Relaxed structures: CrSn2

The outermost plane of Cr on both faces of a (0001) film of CrSn2 was replaced by Mo or W. The film has 12 atoms in its cell. They relaxed, at the in-plane lattice that an earlier step gave it.

A (0001) film of CrSn2, about 10 Å thick, spin-polarized, relaxed in PBEsol (VASP):
12
Lattice="5.2355 0 0 -2.6177 4.534 0 0 0 20.4278" pbc="T T F"
Sn 1.388 0.73 6.372
Sn 1.23 3.804 6.372
Cr -1.309 2.267 6.717
Sn 0.035 1.532 8.973
Sn 2.582 3.003 8.973
Cr 2.618 0 9.053
Cr 1.309 2.267 11.375
Sn 3.891 0.735 11.455
Sn -1.274 3.799 11.455
Cr -1.309 2.267 13.711
Sn 1.326 0.836 14.056
Sn 1.292 3.698 14.056

A (0001) film of CrSn2, about 10 Å thick, with Mo for the outermost Cr, spin-polarized, relaxed in PBEsol (VASP):
12
Lattice="5.2355 0 0 -2.6177 4.534 0 0 0 20.6645" pbc="T T F"
Sn 1.379 0.728 6.459
Sn 1.239 3.806 6.459
Mo -1.309 2.267 6.922
Cr 2.618 0 9.105
Sn 0.043 1.53 9.104
Sn 2.575 3.004 9.104
Sn 3.889 0.728 11.561
Cr 1.309 2.267 11.559
Sn -1.271 3.806 11.561
Mo -1.309 2.267 13.743
Sn 1.32 0.83 14.205
Sn 1.298 3.704 14.205

A (0001) film of CrSn2, about 10 Å thick, with W for the outermost Cr, spin-polarized, relaxed in PBEsol (VASP):
12
Lattice="5.2355 0 0 -2.6177 4.534 0 0 0 20.6645" pbc="T T F"
Sn 1.38 0.725 6.443
Sn 1.238 3.81 6.443
W -1.309 2.267 6.914
Cr 2.618 0 9.098
Sn 0.046 1.528 9.107
Sn 2.572 3.006 9.107
Sn 3.89 0.724 11.558
Cr 1.309 2.267 11.567
Sn -1.272 3.81 11.558
W -1.309 2.267 13.751
Sn 1.317 0.833 14.222
Sn 1.3 3.701 14.222
